Trigonal Pb3SnS2Se2 from first principles

Pb3SnS2Se2 was built from Pb3CdS2Se2 (R-3m; itself made from Pb3CdSe4 by substitution) by replacing Cd by Sn.

HSE06: hybrid DFT (our DFT code), gave the structure
r2SCAN: meta-GGA DFT (our DFT code), relaxed for itself
HISS+SOC: hybrid DFT (our DFT code), at the HSE06 geometry

Computing times, on virtual CPUs of a shared AMD EPYC server
Method | k-points | One run
HSE06 (our DFT code) | 6×6×6 | 60 s on 6 CPUs
HSE06 (VASP) | 4×4×4 | not given
r2SCAN (our DFT code) | 6×6×6 | 45 s on 1 CPU
TPSS (VASP) | 6×6×6 | not given
TASK (VASP) | 6×6×6 | not given
HISS+SOC (our DFT code) | 4×4×4 | 3.6 min on 8 CPUs
One run is the wall time to compute the 8-atom cell from scratch, at fixed geometry with those k-points, plus any analysis of its bands, orbitals and charges, which differs between methods. Semilocal runs correct the energies, forces and stresses of HSE06 (VASP) for a coarse k-mesh, and a single run's time leaves them out.

The formation energy's elemental references include the S8 molecule. HISS is a doubly range-separated hybrid on PBE, with exact exchange only at middle range.

The crystal is trigonal (R-3m). Its primitive cell in extended XYZ format, in Å:
8
Lattice="2.1321 3.6929 0 -2.1321 3.6929 0 0 -2.4619 13.9303" pbc="T T T"
S 0 2.462 12.325
S 0 2.462 1.606
Se 0 4.924 8.791
Se 0 0 5.139
Sn 0 0 0
Pb 0 4.924 3.311
Pb 0 2.462 6.965
Pb 0 0 10.619

Sn has 6 S at 2.94 Å.

The polar vibrations of monochalcogenides of Ge, Sn or Pb are sensitive to the pseudopotential, the basis and, with a narrow gap or none, the k-mesh. Under one functional, two programs can differ on them by tens of cm⁻¹, and even on whether the cell is stable, so a difference between methods needn't come from the functional. At 0 K, PBEsol in our DFT code finds no imaginary vibration at the zone centre, though r2SCAN finds it unstable, with imaginary vibration at the zone centre (down to 50i cm⁻¹).

Property | HSE06 | r2SCAN | HISS+SOC
Band gap (eV) | 0.48 | 0.34 | 0.20
Formation energy (eV/atom) | −0.526 | −0.608 | n/a
Volume per atom (Å³) | 27.42 | 27.49 | n/a

In HSE06 the gap is nearly direct; the valence edge is mainly S p, Pb s and Se p; the conduction edge is mainly Pb p and Sn p. TASK in the program VASP disagrees on the band gap, giving 1.00 eV. Local-orbital LDA in the program CP2K disagrees on the volume per atom, giving 25.34 Å³.